Crystal record: Sr3Mn2O6 (R-3c)

The starting structure is that of Sr3Co2O6 (R-3c), with Co replaced by Mn.

VASP relaxed the atoms and the lattice in PBE+U, with PBE PAW potentials (O, Mn_pv, Sr_sv), a 520 eV cutoff, Gaussian smearing of 0.05 eV, U = 3.9 eV on Mn d and 4×4×4 k-points along the computed cell's own vectors. r2SCAN was run once at that geometry, with no U, from the same starting spins. The spins are collinear and spin–orbit coupling is left out, so no moment has an orbital part. An atom's moment is the part within a sphere round it, so the atoms' moments needn't add up to the cell's. In a test, such moments on V to Ni lay typically 0.2 to 0.4 μB from measured ordered moments. In a test, a search of spin orders like the one below ended with antiparallel spins for three in four known antiferromagnets, and with parallel ones for seven in eight ferromagnets.

Computing times, on virtual CPUs of a shared Intel Xeon server
Method | k-points | Work | Runs | Total CPU time
PBE+U (VASP) | 4×4×4 | 1 cell of 22 atoms, relaxed | 6 | 2.1 h
r2SCAN (VASP) | 4×4×4 | 1 cell of 22 atoms, fixed geometry | 1 | 54 min
A total includes any relaxation, mostly from another method's geometry, and further runs for band edges, spin states, other properties or references, whose cells and meshes can differ.

The PBE+U formation energy is against the pure elements, each relaxed by the same method but with no U on Mn. It includes the fitted corrections of Wang et al. (2021) that the Materials Project uses: −0.687 eV for each O and −1.668 eV for each Mn. In a test on known compounds, such values lay typically 0.05 eV per atom from measured enthalpies, and over 0.18 in one case of ten. It doesn't show whether the crystal is stable against other compounds.

The crystal is trigonal (R-3c). Its 22-atom cell in POSCAR format:
Sr3Mn2O6
1.0
4.8533 2.8021 3.7086
-4.8533 2.8021 3.7086
0 -5.6041 3.7086
O Mn Sr
12 4 6
Direct
0.044 0.7232 0.9144
0.7232 0.9144 0.044
0.9144 0.044 0.7232
0.544 0.4144 0.2232
0.4144 0.2232 0.544
0.2232 0.544 0.4144
0.956 0.2768 0.0856
0.2768 0.0856 0.956
0.0856 0.956 0.2768
0.456 0.5856 0.7768
0.5856 0.7768 0.456
0.7768 0.456 0.5856
0 0 0
0.5 0.5 0.5
0.75 0.75 0.75
0.25 0.25 0.25
0.112 0.388 0.75
0.388 0.75 0.112
0.75 0.112 0.388
0.612 0.25 0.888
0.25 0.888 0.612
0.888 0.612 0.25

Spin moments in μB, in the same order of atoms:
PBE+U: 0.06 0.06 0.06 0.06 0.06 0.06 0.06 0.06 0.06 0.06 0.06 0.06 −3.08 −3.08 4.54 4.54 0.00 0.00 0.00 0.00 0.00 0.00
r2SCAN: 0.04 0.04 0.04 0.04 0.04 0.04 0.04 0.04 0.04 0.04 0.04 0.04 −2.83 −2.83 4.42 4.42 0.00 0.00 0.00 0.00 0.00 0.00

Net spin moment of the 22-atom cell: PBE+U gives 4.00 μB, r2SCAN gives 4.00 μB
Formation energy: PBE+U gives −2.685 eV/atom
Volume: PBE+U gives 13.75 Å³ per atom

In PBE+U the state given has antiparallel spins that don't cancel, and a gap at the computed k-points. Its spins started with sizes of 5 μB on Mn. The crystal was first relaxed from a start with parallel spins, and two other patterns of signs were then tried at that geometry. The lower lay 48 meV per atom of Mn below the first state, so it was relaxed in its turn and is the one given. The first had parallel spins, with a net moment of 16.00 μB for this cell. An order that wasn't tried may lie lower. The relaxation kept the symmetry of the atoms and their starting spins. Any distortions of under 0.02 Å were then averaged out.